Relaxed structures: CdZn3Te4

One point defect at a time was put into CdZn3Te4: Cd vacancy; Zn-on-Cd antisite. The perfect cell has 32 atoms. Its lattice was held, and the atoms relaxed.

CdZn3Te4 (P-4m2), relaxed in r2SCAN+D4:
{"group": "P-4m2", "cell": {"a": 4.371, "c": 12.464}, "sites": [["Cd", "1d", 0, 0, 0.5], ["Te", "2g", 0, 0.5, 0.12], ["Te", "2g", 0, 0.5, 0.6406], ["Zn", "1a", 0, 0, 0], ["Zn", "2f", 0.5, 0.5, 0.2401]]}

A neutral Cd vacancy in CdZn3Te4 (P-4m2), 32-atom cell, relaxed in r2SCAN:
{"group": "I-4m2", "cell": {"a": 8.776, "c": 25.049}, "sites": [["Cd", "2b", 0, 0, 0.5], ["Cd", "4f", 0, 0.5, 0.004], ["Te", "8i", 0, 0.2287, 0.0658], ["Te", "8i", 0, 0.2492, 0.8098], ["Te", "8i", 0, 0.2518, 0.3114], ["Te", "8i", 0, 0.2527, 0.5702], ["Zn", "2c", 0, 0.5, 0.25], ["Zn", "2d", 0, 0.5, 0.75], ["Zn", "4e", 0, 0, 0.2513], ["Zn", "16j", 0.2412, 0.2487, 0.1276]]}

A neutral Cd vacancy in CdZn3Te4 (P-4m2), 32-atom cell, relaxed in PBEsol:
{"group": "I-4m2", "cell": {"a": 8.709, "c": 24.79}, "sites": [["Cd", "2b", 0, 0, 0.5], ["Cd", "4f", 0, 0.5, 0.0049], ["Te", "8i", 0, 0.2235, 0.064], ["Te", "8i", 0, 0.2488, 0.8098], ["Te", "8i", 0, 0.2526, 0.3121], ["Te", "8i", 0, 0.2535, 0.5699], ["Zn", "2c", 0, 0.5, 0.25], ["Zn", "2d", 0, 0.5, 0.75], ["Zn", "4e", 0, 0, 0.2519], ["Zn", "16j", 0.2398, 0.248, 0.1269]]}

A neutral Cd vacancy in CdZn3Te4 (P-4m2), 32-atom cell, relaxed in r2SCAN+D4:
{"group": "I-4m2", "cell": {"a": 8.741, "c": 24.929}, "sites": [["Cd", "2b", 0, 0, 0.5], ["Cd", "4f", 0, 0.5, 0.0044], ["Te", "8i", 0, 0.2264, 0.0651], ["Te", "8i", 0, 0.2489, 0.8097], ["Te", "8i", 0, 0.2523, 0.3117], ["Te", "8i", 0, 0.2531, 0.5702], ["Zn", "2c", 0, 0.5, 0.25], ["Zn", "2d", 0, 0.5, 0.75], ["Zn", "4e", 0, 0, 0.2517], ["Zn", "16j", 0.2405, 0.2482, 0.1274]]}

A neutral Zn-on-Cd antisite in CdZn3Te4 (P-4m2), 32-atom cell, relaxed in r2SCAN:
{"group": "I-4m2", "cell": {"a": 8.776, "c": 25.049}, "sites": [["Cd", "2b", 0, 0, 0.5], ["Cd", "4f", 0, 0.5, 0.0004], ["Te", "8i", 0, 0.2388, 0.0661], ["Te", "8i", 0, 0.2481, 0.8095], ["Te", "8i", 0, 0.2505, 0.5703], ["Te", "8i", 0, 0.2531, 0.3119], ["Zn", "2a", 0, 0, 0], ["Zn", "2c", 0, 0.5, 0.25], ["Zn", "2d", 0, 0.5, 0.75], ["Zn", "4e", 0, 0, 0.2523], ["Zn", "16j", 0.2468, 0.2472, 0.1286]]}

A neutral Zn-on-Cd antisite in CdZn3Te4 (P-4m2), 32-atom cell, relaxed in PBEsol:
{"group": "I-4m2", "cell": {"a": 8.709, "c": 24.79}, "sites": [["Cd", "2c", 0, 0.5, 0.25], ["Cd", "4e", 0, 0, 0.2496], ["Te", "8i", 0, 0.2469, 0.062], ["Te", "8i", 0, 0.2495, 0.3201], ["Te", "8i", 0, 0.252, 0.5595], ["Te", "8i", 0, 0.261, 0.816], ["Zn", "2a", 0, 0, 0], ["Zn", "2b", 0, 0, 0.5], ["Zn", "2d", 0, 0.5, 0.75], ["Zn", "4f", 0, 0.5, 0.0024], ["Zn", "16j", 0.2467, 0.2527, 0.8785]]}

A neutral Zn-on-Cd antisite in CdZn3Te4 (P-4m2), 32-atom cell, relaxed in r2SCAN+D4:
{"group": "I-4m2", "cell": {"a": 8.741, "c": 24.929}, "sites": [["Cd", "2b", 0, 0, 0.5], ["Cd", "4f", 0, 0.5, 0.0004], ["Te", "8i", 0, 0.2387, 0.0661], ["Te", "8i", 0, 0.248, 0.8094], ["Te", "8i", 0, 0.2505, 0.5704], ["Te", "8i", 0, 0.2532, 0.3119], ["Zn", "2a", 0, 0, 0], ["Zn", "2c", 0, 0.5, 0.25], ["Zn", "2d", 0, 0.5, 0.75], ["Zn", "4e", 0, 0, 0.2525], ["Zn", "16j", 0.2467, 0.2472, 0.1286]]}
